Computed properties of Re4S3Se5 (Cm)

Re4S3Se5 was derived from W4S3Se5 (Cm; itself made from WSe2 by substitution) by replacing W by Re.

Method
VASP relaxed the cell in PBE+D3(BJ), with PBE PAW potentials (S, Se, Re), a 450 eV cutoff, Gaussian smearing of 0.1 eV.

Computing times, on virtual CPUs of a shared server
Method | k-points | One run
PBE+D3(BJ) (VASP) | 9×5×9 | 4.6 min on 4 CPUs
r2SCAN+rVV10 (VASP) | 9×5×9 | 7.5 min on 8 CPUs
One run is the wall time to compute the 12-atom cell from scratch, at fixed geometry with those k-points, plus any analysis of its bands, orbitals and charges, which differs between methods.

A machine-learned potential finds that this structure, once disturbed, distorts and gains at least 11 meV per atom. The density of states is a broadened average over interpolated bands, and can be 20% or more from the value at the Fermi level itself. The formation energy's elemental references include the S8 molecule.

Structure
The crystal is monoclinic (Cm). Its primitive cell in fractional coordinates:
a, b, c = 3.086, 5.858, 12.926 Å; α, β, γ = 77.01°, 96.86°, 90°
S 0.4447 0.2143 0.8893
S 0.6909 0.6552 0.3818
S 0.5561 0.7855 0.1121
Se 0.3028 0.3497 0.6057
Se 0.9377 0.7046 0.8754
Se 0.1835 0.1752 0.367
Se 0.8178 0.8223 0.6356
Se 0.0637 0.2957 0.1273
Re 0.878 0.4029 0.756
Re 0.1237 0.5957 0.2474
Re 0.3779 0.996 0.7558
Re 0.6232 0.0029 0.2465

Properties
Method | Formation energy (eV/atom) | Volume per atom (Å³) | Density of states within 0.4 eV of E_F (states/eV per atom)
PBE+D3(BJ) | −0.311 | 18.83 | 0.30

It has no band gap in PBE+D3(BJ), and the states at the Fermi level are mainly Re d.